Ag4AlGaB2S8 (C2)

Ag4AlGaB2S8 was built from Ag2GaBS4 (I-4) by replacing 50% of the Ga by Al in an ordered pattern.

Structure relaxed by HSE06 in the program VASP. Relaxed separately: r2SCAN (VASP) and the machine-learned potential PET-OMAD-S.

Computing times, on virtual CPUs of a shared Intel Xeon server
Method | k-points | One run
HSE06 (VASP) | 3×3×2 | 7.3 min on 16 CPUs
r2SCAN (VASP) | 5×5×4 | 3 min on 6 CPUs
rSCAN (VASP) | 5×5×4 | 9 min on 2 CPUs
TM (VASP) | 5×5×4 | 6.7 min on 2 CPUs
PET-OMAD-S | n/a | under 1 s on 1 CPU
One run is the wall time to compute the 16-atom cell from scratch, at fixed geometry with those k-points, plus any analysis of its bands, orbitals and charges, which differs between methods. Semilocal runs correct the energies, forces and stresses of HSE06 (VASP) for a coarse k-mesh, and a single run's time leaves them out.

The formation energy's elemental references include the S8 molecule. The HSE06 k-mesh is coarse, which can put its gap about 0.05 eV off.

The crystal is monoclinic (C2). Its primitive cell in extended XYZ format, in Å:
16
Lattice="-2.801 2.8012 -4.778 2.801 -2.8012 -4.778 -5.6013 -5.6017 0" pbc="T T T"
B -2.798 -5.592 -2.389
B -2.803 -0.01 -2.389
S -4.027 -6.6 -3.493
S -4.038 -1.041 -3.457
S -3.836 -4.367 -1.315
S -1.004 -1.571 -6.069
S -1.563 -4.561 -3.457
S -1.574 0.998 -3.493
S -4.598 -4.03 -6.069
S -1.766 -1.235 -1.315
Al 0 0 -4.782
Ga -2.801 -2.801 -9.552
Ag 0 0 -9.553
Ag -2.801 -2.801 -4.781
Ag -2.843 -5.611 -7.167
Ag -2.758 0.009 -7.167

At 0 K, PET-OMAD-S finds no imaginary vibration in a supercell of 64 atoms.

Property | HSE06 | r2SCAN | PET-OMAD-S
Band gap (eV) | 2.99 | 2.26 | n/a
Formation energy (eV/atom) | −0.537 | −0.558 | −0.467
Volume per atom (Å³) | 18.74 | 18.67 | 18.20
Bulk modulus (GPa) | n/a | n/a | 83
Harmonic-mean electron mass (m_e) | 0.238 | 0.237 | n/a

In HSE06 the gap is indirect; the conduction edge is mainly S s and Ag s.